Relaxed structures: RbF

Films of RbF with (001) faces were cut to different thicknesses. Each has the bulk's composition, and bare surfaces. The in-plane lattice was held at the bulk's, and all atoms relaxed.

The (001) surface of RbF (Fm-3m), 8.4 Å film, relaxed in PBEsol (GPAW):
6
Lattice="3.9668 0 0 0 3.9668 0 0 0 18.6038" pbc="T T F"
F 0 0 6.543
Rb 1.983 1.983 6.505
Rb 0 0 9.302
F 1.983 1.983 9.302
F 0 0 12.061
Rb 1.983 1.983 12.099

The (001) surface of RbF (Fm-3m), 11.2 Å film, relaxed in PBEsol (GPAW):
8
Lattice="3.9668 0 0 0 3.9668 0 0 0 21.4057" pbc="T T F"
F 0 0 6.547
Rb 1.983 1.983 6.492
Rb 0 0 9.305
F 1.983 1.983 9.267
F 0 0 12.139
Rb 1.983 1.983 12.101
Rb 0 0 14.914
F 1.983 1.983 14.859

The (001) surface of RbF (Fm-3m), 14.0 Å film, relaxed in PBEsol (GPAW):
10
Lattice="3.9668 0 0 0 3.9668 0 0 0 24.2076" pbc="T T F"
F 0 0 6.546
Rb 1.983 1.983 6.496
Rb 0 0 9.3
F 1.983 1.983 9.276
F 0 0 12.104
Rb 1.983 1.983 12.104
Rb 0 0 14.907
F 1.983 1.983 14.932
F 0 0 17.662
Rb 1.983 1.983 17.711

The (001) surface of RbF (Fm-3m), 16.8 Å film, relaxed in PBEsol (GPAW):
12
Lattice="3.9668 0 0 0 3.9668 0 0 0 27.0095" pbc="T T F"
F 0 0 6.54
Rb 1.983 1.983 6.489
Rb 0 0 9.296
F 1.983 1.983 9.266
F 0 0 12.11
Rb 1.983 1.983 12.095
Rb 0 0 14.915
F 1.983 1.983 14.9
F 0 0 17.744
Rb 1.983 1.983 17.714
Rb 0 0 20.521
F 1.983 1.983 20.469
